Relaxed structures: InAlSbAs

In InAlSbAs, one In atom in 9 (next to 3 As and 1 Sb) was replaced by Zn, Ge or Cd. All runs used one cell of 36 atoms, in which the atoms and the lattice relaxed.

InAlSbAs (P3m1), relaxed in LDA (CP2K):
{"group": "P3m1", "cell": {"a": 4.269, "c": 21.193}, "sites": [["Al", "1a", 0, 0, 0.1847], ["Al", "1a", 0, 0, 0.4801], ["Al", "1c", "2/3", "1/3", 0.3317], ["As", "1a", 0, 0, 0.3643], ["As", "1c", "2/3", "1/3", 0.2155], ["As", "1c", "2/3", "1/3", 0.8821], ["In", "1a", 0, 0, 0.8409], ["In", "1c", "2/3", "1/3", 0.0051], ["In", "1c", "2/3", "1/3", 0.6542], ["Sb", "1a", 0, 0, 0.0595], ["Sb", "1a", 0, 0, 0.7088], ["Sb", "1c", "2/3", "1/3", 0.5231]]}

Zn substituting for In (next to 3 As and 1 Sb) in InAlSbAs (P3m1), 1 in 9, relaxed in r2SCAN (VASP):
{"group": "P31m", "cell": {"a": 7.394, "c": 21.495}, "sites": [["Al", "1a", 0, 0, 0.1828], ["Al", "1a", 0, 0, 0.4797], ["Al", "2b", "1/3", "2/3", 0.1821], ["Al", "2b", "1/3", "2/3", 0.4811], ["Al", "3c", 0, 0.3339, 0.3311], ["As", "1a", 0, 0, 0.3646], ["As", "2b", "1/3", "2/3", 0.3656], ["As", "3c", 0, 0.3171, 0.8788], ["As", "3c", 0, 0.3338, 0.2158], ["In", "2b", "1/3", "2/3", 0.8435], ["In", "3c", 0, 0.3243, 0.656], ["In", "3c", 0, 0.3323, 0.9998], ["Sb", "1a", 0, 0, 0.0589], ["Sb", "1a", 0, 0, 0.7189], ["Sb", "2b", "1/3", "2/3", 0.0578], ["Sb", "2b", "1/3", "2/3", 0.7104], ["Sb", "3c", 0, 0.3321, 0.525], ["Zn", "1a", 0, 0, 0.8446]]}

Zn substituting for In (next to 3 As and 1 Sb) in InAlSbAs (P3m1), 1 in 9, relaxed in PBEsol (VASP):
{"group": "P31m", "cell": {"a": 7.371, "c": 21.411}, "sites": [["Al", "1a", 0, 0, 0.1829], ["Al", "1a", 0, 0, 0.4799], ["Al", "2b", "1/3", "2/3", 0.1821], ["Al", "2b", "1/3", "2/3", 0.4814], ["Al", "3c", 0, 0.334, 0.3313], ["As", "1a", 0, 0, 0.3642], ["As", "2b", "1/3", "2/3", 0.3655], ["As", "3c", 0, 0.3164, 0.8783], ["As", "3c", 0, 0.3339, 0.2155], ["In", "2b", "1/3", "2/3", 0.8434], ["In", "3c", 0, 0.3237, 0.6563], ["In", "3c", 0, 0.3322, 0.9995], ["Sb", "1a", 0, 0, 0.0587], ["Sb", "1a", 0, 0, 0.7197], ["Sb", "2b", "1/3", "2/3", 0.0575], ["Sb", "2b", "1/3", "2/3", 0.7105], ["Sb", "3c", 0, 0.3319, 0.5256], ["Zn", "1a", 0, 0, 0.8445]]}

Zn substituting for In (next to 3 As and 1 Sb) in InAlSbAs (P3m1), 1 in 9, relaxed in LDA (CP2K):
{"group": "P31m", "cell": {"a": 7.312, "c": 21.228}, "sites": [["Al", "1a", 0, 0, 0.1826], ["Al", "1a", 0, 0, 0.4804], ["Al", "2b", "1/3", "2/3", 0.1818], ["Al", "2b", "1/3", "2/3", 0.4819], ["Al", "3c", 0, 0.334, 0.3313], ["As", "1a", 0, 0, 0.3646], ["As", "2b", "1/3", "2/3", 0.3659], ["As", "3c", 0, 0.3159, 0.8783], ["As", "3c", 0, 0.3339, 0.2156], ["In", "2b", "1/3", "2/3", 0.8432], ["In", "3c", 0, 0.3239, 0.6562], ["In", "3c", 0, 0.3322, 0.9997], ["Sb", "1a", 0, 0, 0.0587], ["Sb", "1a", 0, 0, 0.7194], ["Sb", "2b", "1/3", "2/3", 0.0574], ["Sb", "2b", "1/3", "2/3", 0.7103], ["Sb", "3c", 0, 0.3319, 0.5254], ["Zn", "1a", 0, 0, 0.8441]]}

Ge substituting for In (next to 3 As and 1 Sb) in InAlSbAs (P3m1), 1 in 9, relaxed in r2SCAN (VASP):
{"group": "P31m", "cell": {"a": 7.47, "c": 21.346}, "sites": [["Al", "1a", 0, 0, 0.1852], ["Al", "1a", 0, 0, 0.4794], ["Al", "2b", "1/3", "2/3", 0.1832], ["Al", "2b", "1/3", "2/3", 0.4809], ["Al", "3c", 0, 0.3342, 0.3314], ["As", "1a", 0, 0, 0.3638], ["As", "2b", "1/3", "2/3", 0.365], ["As", "3c", 0, 0.322, 0.8806], ["As", "3c", 0, 0.3343, 0.2152], ["Ge", "1a", 0, 0, 0.8425], ["In", "2b", "1/3", "2/3", 0.8395], ["In", "3c", 0, 0.3294, 0.6559], ["In", "3c", 0, 0.3301, 0.0049], ["Sb", "1a", 0, 0, 0.0603], ["Sb", "1a", 0, 0, 0.7147], ["Sb", "2b", "1/3", "2/3", 0.0574], ["Sb", "2b", "1/3", "2/3", 0.708], ["Sb", "3c", 0, 0.3317, 0.5241]]}

Ge substituting for In (next to 3 As and 1 Sb) in InAlSbAs (P3m1), 1 in 9, relaxed in PBEsol (VASP):
{"group": "P31m", "cell": {"a": 7.457, "c": 21.233}, "sites": [["Al", "1a", 0, 0, 0.1864], ["Al", "1a", 0, 0, 0.4791], ["Al", "2b", "1/3", "2/3", 0.1833], ["Al", "2b", "1/3", "2/3", 0.4813], ["Al", "3c", 0, 0.3346, 0.3319], ["As", "1a", 0, 0, 0.3629], ["As", "2b", "1/3", "2/3", 0.3648], ["As", "3c", 0, 0.3216, 0.8801], ["As", "3c", 0, 0.3348, 0.2149], ["Ge", "1a", 0, 0, 0.8427], ["In", "2b", "1/3", "2/3", 0.8392], ["In", "3c", 0, 0.3289, 0.6561], ["In", "3c", 0, 0.3292, 0.0048], ["Sb", "1a", 0, 0, 0.0608], ["Sb", "1a", 0, 0, 0.7154], ["Sb", "2b", "1/3", "2/3", 0.0568], ["Sb", "2b", "1/3", "2/3", 0.7077], ["Sb", "3c", 0, 0.3311, 0.5243]]}

Ge substituting for In (next to 3 As and 1 Sb) in InAlSbAs (P3m1), 1 in 9, relaxed in LDA (CP2K):
{"group": "P31m", "cell": {"a": 7.39, "c": 21.072}, "sites": [["Al", "1a", 0, 0, 0.1857], ["Al", "1a", 0, 0, 0.4797], ["Al", "2b", "1/3", "2/3", 0.1829], ["Al", "2b", "1/3", "2/3", 0.4817], ["Al", "3c", 0, 0.3345, 0.3318], ["As", "1a", 0, 0, 0.3635], ["As", "2b", "1/3", "2/3", 0.3651], ["As", "3c", 0, 0.3214, 0.8803], ["As", "3c", 0, 0.3347, 0.215], ["Ge", "1a", 0, 0, 0.8427], ["In", "2b", "1/3", "2/3", 0.8389], ["In", "3c", 0, 0.3288, 0.656], ["In", "3c", 0, 0.3294, 0.0049], ["Sb", "1a", 0, 0, 0.0607], ["Sb", "1a", 0, 0, 0.7151], ["Sb", "2b", "1/3", "2/3", 0.0569], ["Sb", "2b", "1/3", "2/3", 0.7075], ["Sb", "3c", 0, 0.3313, 0.5242]]}

Cd substituting for In (next to 3 As and 1 Sb) in InAlSbAs (P3m1), 1 in 9, relaxed in r2SCAN (VASP):
{"group": "P31m", "cell": {"a": 7.429, "c": 21.577}, "sites": [["Al", "1a", 0, 0, 0.1822], ["Al", "1a", 0, 0, 0.4802], ["Al", "2b", "1/3", "2/3", 0.1836], ["Al", "2b", "1/3", "2/3", 0.4796], ["Al", "3c", 0, 0.3329, 0.3311], ["As", "1a", 0, 0, 0.3652], ["As", "2b", "1/3", "2/3", 0.3647], ["As", "3c", 0, 0.3328, 0.2162], ["As", "3c", 0, 0.333, 0.8818], ["Cd", "1a", 0, 0, 0.8417], ["In", "2b", "1/3", "2/3", 0.8439], ["In", "3c", 0, 0.3311, 0.6541], ["In", "3c", 0, 0.336, 0.0021], ["Sb", "1a", 0, 0, 0.0582], ["Sb", "1a", 0, 0, 0.7108], ["Sb", "2b", "1/3", "2/3", 0.0601], ["Sb", "2b", "1/3", "2/3", 0.7106], ["Sb", "3c", 0, 0.3341, 0.5236]]}

Cd substituting for In (next to 3 As and 1 Sb) in InAlSbAs (P3m1), 1 in 9, relaxed in PBEsol (VASP):
{"group": "P31m", "cell": {"a": 7.408, "c": 21.491}, "sites": [["Al", "1a", 0, 0, 0.1822], ["Al", "1a", 0, 0, 0.4805], ["Al", "2b", "1/3", "2/3", 0.1837], ["Al", "2b", "1/3", "2/3", 0.4799], ["Al", "3c", 0, 0.3329, 0.3313], ["As", "1a", 0, 0, 0.365], ["As", "2b", "1/3", "2/3", 0.3644], ["As", "3c", 0, 0.3316, 0.8812], ["As", "3c", 0, 0.3327, 0.216], ["Cd", "1a", 0, 0, 0.8414], ["In", "2b", "1/3", "2/3", 0.8439], ["In", "3c", 0, 0.3311, 0.6544], ["In", "3c", 0, 0.336, 0.0019], ["Sb", "1a", 0, 0, 0.0579], ["Sb", "1a", 0, 0, 0.7113], ["Sb", "2b", "1/3", "2/3", 0.0598], ["Sb", "2b", "1/3", "2/3", 0.7108], ["Sb", "3c", 0, 0.3341, 0.5241]]}

Cd substituting for In (next to 3 As and 1 Sb) in InAlSbAs (P3m1), 1 in 9, relaxed in LDA (CP2K):
{"group": "P31m", "cell": {"a": 7.346, "c": 21.309}, "sites": [["Al", "1a", 0, 0, 0.182], ["Al", "1a", 0, 0, 0.481], ["Al", "2b", "1/3", "2/3", 0.1834], ["Al", "2b", "1/3", "2/3", 0.4804], ["Al", "3c", 0, 0.3329, 0.3313], ["As", "1a", 0, 0, 0.3654], ["As", "2b", "1/3", "2/3", 0.3649], ["As", "3c", 0, 0.3313, 0.8812], ["As", "3c", 0, 0.3328, 0.216], ["Cd", "1a", 0, 0, 0.8413], ["In", "2b", "1/3", "2/3", 0.8434], ["In", "3c", 0, 0.331, 0.6544], ["In", "3c", 0, 0.3359, 0.002], ["Sb", "1a", 0, 0, 0.0579], ["Sb", "1a", 0, 0, 0.7111], ["Sb", "2b", "1/3", "2/3", 0.0597], ["Sb", "2b", "1/3", "2/3", 0.7106], ["Sb", "3c", 0, 0.334, 0.5239]]}
